Crystal record: CdZn4SeS3Te (C2)

CdZn4SeS3Te was derived from CdZn4Se4Te (Imm2; itself made from Zn5Se4Te by substitution) by replacing 75% of the Se by S in an ordered pattern.

r2SCAN: meta-GGA DFT (VASP), gave the structure
HSE06: hybrid DFT (VASP), at the r2SCAN geometry

Computing times, on virtual CPUs of a shared Intel Xeon server
Method | k-points | One run
r2SCAN (VASP) | 4×4×4 | 6 min on 16 CPUs
HSE06 (VASP) | 2×2×2 | 8.3 min on 16 CPUs
One run is the wall time to compute the 20-atom cell from scratch, at fixed geometry with those k-points, plus any analysis of its bands, orbitals and charges, which differs between methods.

Spin-orbit coupling is left out of the properties listed below, though the crystal holds Te. The formation energy's elemental references include the S8 molecule.

Property | Method and value
Band gap (eV) | r2SCAN gives 0.95, HSE06 gives 1.42
Formation energy (eV/atom) | r2SCAN gives −0.802
Volume per atom (Å³) | r2SCAN gives 22.92
Harmonic-mean electron mass (m_e) | r2SCAN gives 0.153

In r2SCAN the gap is indirect; the valence edge is mainly Te p; the conduction edge is mainly Zn s and S s. Local-orbital LDA in the program SIESTA disagrees on the band gap, giving 0.41 eV. PBEsol in the program VASP disagrees on the band gap, giving 0.45 eV.

At 0 K, the machine-learned potential SevenNet-l3i5 finds no imaginary vibration in a supercell of 80 atoms. Its r2SCAN energy of mixing from CdZn4Se4Te and CdZn4S4Te in the Imm2 structure is +5 meV/atom.

The crystal is monoclinic (C2). Its primitive cell in POSCAR format:
CdZn4SeS3Te
1.0
4.0312 3.9949 0
4.0296 -3.9933 0
-2.0156 -1.9975 -14.2405
Zn S Se Cd Te
8 6 2 2 2
Direct
0.8133 0 0.63
0.3167 0.5 0.63
0.9133 0.4951 0.8085
0.3951 0.0049 0.8085
0.9978 0.0147 0.9958
0.498 0.4853 0.9958
0.6003 0.0054 0.1834
0.0831 0.4946 0.1834
0.6105 0.25 0.7209
0.1097 0.75 0.7195
0.2013 0.25 0.9026
0.7951 0.25 0.0903
0.3857 0.25 0.2715
0.8865 0.75 0.2729
0.7014 0.75 0.9028
0.2951 0.75 0.0902
0.6885 0.5001 0.381
0.1925 0.9999 0.381
0.008 0.25 0.516
0.508 0.75 0.516